Relaxed structures: Al3As2Sb

One point defect at a time was put into Al3As2Sb: Al vacancy (site 3 of 6); Al interstitial. The perfect cell has 48 atoms. Its lattice was held, and the atoms relaxed.

A neutral Al vacancy (site 3 of 6) in Al3As2Sb (P3m1), 48-atom cell, spin-polarized, relaxed in PBEsol (VASP):
{"group": "P3m1", "cell": {"a": 8.239, "c": 20.38}, "sites": [["Al", "1a", 0, 0, 0.0032], ["Al", "1a", 0, 0, 0.686], ["Al", "1c", "2/3", "1/3", 0.1622], ["Al", "1c", "2/3", "1/3", 0.4971], ["Al", "1c", "2/3", "1/3", 0.8421], ["Al", "3d", 0.0005, 0.5003, 0.6824], ["Al", "3d", 0.007, 0.5035, 0.3153], ["Al", "3d", 0.1507, 0.3013, 0.4973], ["Al", "3d", 0.1669, 0.3338, 0.1644], ["Al", "3d", 0.1672, 0.3344, 0.8431], ["Al", "3d", 0.5003, 0.0005, 0.0029], ["As", "1a", 0, 0, 0.1239], ["As", "1a", 0, 0, 0.8058], ["As", "1c", "2/3", "1/3", 0.2836], ["As", "1c", "2/3", "1/3", 0.963], ["As", "3d", 0.0001, 0.5, 0.1238], ["As", "3d", 0.0004, 0.5002, 0.8031], ["As", "3d", 0.1598, 0.3197, 0.2848], ["As", "3d", 0.1669, 0.3337, 0.9639], ["Sb", "1a", 0, 0, 0.418], ["Sb", "1c", "2/3", "1/3", 0.6284], ["Sb", "3d", 0.0083, 0.5041, 0.4488], ["Sb", "3d", 0.1648, 0.3296, 0.6287]]}

A neutral Al interstitial in Al3As2Sb (P3m1), 48-atom cell, relaxed in PBEsol (VASP):
49
Lattice="7.1349 0 -4.1194 -7.1349 0 -4.1194 0 20.3802 0" pbc="T T T"
As -1.213 2.448 -6.221
Al 1.175 3.177 -6.221
As 1.19 5.654 -6.221
Al -1.213 6.215 -6.221
Sb -1.214 8.871 -6.222
Al 1.038 10.124 -6.221
Sb 1.075 12.82 -6.221
Al -1.214 14.09 -6.221
As -1.213 16.495 -6.221
Al 1.197 17.141 -6.221
As 1.173 19.603 -6.221
Al -1.213 20.353 -6.221
Al -2.339 10.124 -4.271
As -4.786 2.437 -4.171
As 2.349 2.437 -4.152
Al -2.407 3.177 -4.153
Al 4.728 3.177 -4.17
As 4.72 5.654 -4.183
Al -4.78 6.428 -4.161
Al 2.355 6.427 -4.162
Sb -4.777 9.141 -4.154
Sb 2.358 9.141 -4.169
Sb -2.358 12.82 -4.239
Al -4.779 13.867 -4.158
Al 2.356 13.867 -4.165
As -4.778 16.325 -4.156
As 2.357 16.325 -4.166
Al 4.717 17.14 -4.189
As -2.407 19.603 -4.154
As 4.728 19.603 -4.169
Al -4.785 20.354 -4.168
Al 2.35 20.354 -4.155
As -2.415 5.654 -4.14
Al 4.795 10.124 -4.052
Sb 4.777 12.82 -4.084
Al -2.418 17.141 -4.134
As -1.202 2.437 -2.102
Al 1.165 3.221 -2.102
As 1.165 5.702 -2.102
Al -1.215 6.427 -2.102
Sb -1.222 9.141 -2.102
Al 1.165 10.198 -2.102
Al -3.592 11.318 -2.102
Sb 1.165 12.833 -2.102
Al -1.217 13.867 -2.102
As -1.219 16.325 -2.102
Al 1.165 17.087 -2.102
As 1.165 19.559 -2.102
Al -1.206 20.354 -2.102
